Relaxed structures: Hf3ZrO8

Shear strain was applied to Hf3ZrO8 between [010] and [001]. The strain is the decrease of the right angle between them, in hundredths of a radian. Indices refer to the conventional cell of the ordered crystal (P1). Only the atoms relaxed in the strained cells.

Hf3ZrO8 (P1), relaxed in r2SCAN (VASP):
12
Lattice="0.0086 0.8463 5.0373 5.1771 -0.0001 0.0014 0.0065 5.2836 -0.0087" pbc="T T T"
O 4.316 0.899 0.346
O 3.433 3.526 0.346
Hf 2.808 1.774 1.389
Zr 4.97 4.41 1.383
O 1.352 0.496 2.259
O 1.275 3.124 2.266
O 3.927 2.988 2.781
O 3.852 5.645 2.781
Hf 0.229 1.712 3.645
Hf 2.388 4.349 3.636
O 1.73 2.608 4.69
O 0.873 5.248 4.657

Hf3ZrO8 (P1), +1.5% shear strain between [010] and [001], relaxed in r2SCAN (VASP):
12
Lattice="0.0147 0.8455 5.0333 5.1828 0.0388 0.001 0.0459 5.2775 -0.0086" pbc="T T T"
O 4.328 0.931 0.345
O 3.462 3.548 0.346
Hf 2.819 1.794 1.392
Zr 5.001 4.44 1.378
O 1.358 0.505 2.255
O 1.301 3.132 2.267
O 3.954 3.012 2.776
O 3.896 5.668 2.781
Hf 0.249 1.715 3.646
Hf 2.428 4.361 3.629
O 1.751 2.617 4.687
O 0.913 5.247 4.654

Hf3ZrO8 (P1), +3% shear strain between [010] and [001], relaxed in r2SCAN (VASP):
12
Lattice="0.0211 0.8455 5.0333 5.1828 0.0777 0.001 0.0855 5.2776 -0.0086" pbc="T T T"
O 4.336 0.966 0.345
O 3.487 3.574 0.346
Hf 2.826 1.816 1.396
Zr 5.027 4.474 1.372
O 1.363 0.516 2.253
O 1.325 3.145 2.271
O 3.976 3.038 2.772
O 3.937 5.696 2.782
Hf 2.466 4.378 3.625
Hf 0.269 1.72 3.651
O 1.772 2.63 4.687
O 0.951 5.252 4.654

Hf3ZrO8 (P1), +3% shear strain between [010] and [001], relaxed in PBEsol (VASP):
12
Lattice="0.02 0.8503 5.0188 5.1722 0.0775 0 0.0854 5.257 -0.0002" pbc="T T T"
O 4.343 0.976 0.35
O 3.468 3.576 0.356
Hf 2.826 1.814 1.399
Zr 5.011 4.461 1.378
O 1.36 0.507 2.243
O 1.317 3.129 2.264
O 3.969 3.04 2.77
O 3.928 5.687 2.785
Hf 0.272 1.717 3.636
Hf 2.455 4.365 3.615
O 0.933 5.224 4.647
O 1.784 2.613 4.67

Hf3ZrO8 (P1), +4.5% shear strain between [010] and [001], relaxed in r2SCAN (VASP):
12
Lattice="0.0275 0.8456 5.0333 5.1828 0.1166 0.0009 0.125 5.2776 -0.0086" pbc="T T T"
O 4.342 0.998 0.344
O 3.513 3.599 0.345
Hf 2.834 1.838 1.4
Zr 5.053 4.507 1.367
O 1.367 0.528 2.252
O 1.349 3.16 2.275
O 3.998 3.063 2.768
O 3.977 5.723 2.782
Hf 2.504 4.395 3.62
Hf 0.29 1.726 3.656
O 1.791 2.643 4.688
O 0.991 5.258 4.655

Hf3ZrO8 (P1), +4.5% shear strain between [010] and [001], relaxed in PBEsol (VASP):
12
Lattice="0.0264 0.8503 5.0188 5.1722 0.1163 0 0.1249 5.2571 -0.0002" pbc="T T T"
O 4.348 1.008 0.348
O 3.495 3.6 0.354
Hf 2.833 1.835 1.402
Zr 5.036 4.495 1.373
O 1.365 0.52 2.241
O 1.341 3.144 2.27
O 3.991 3.064 2.765
O 3.969 5.714 2.786
Hf 0.293 1.723 3.641
Hf 2.493 4.382 3.611
O 0.974 5.231 4.648
O 1.802 2.628 4.671
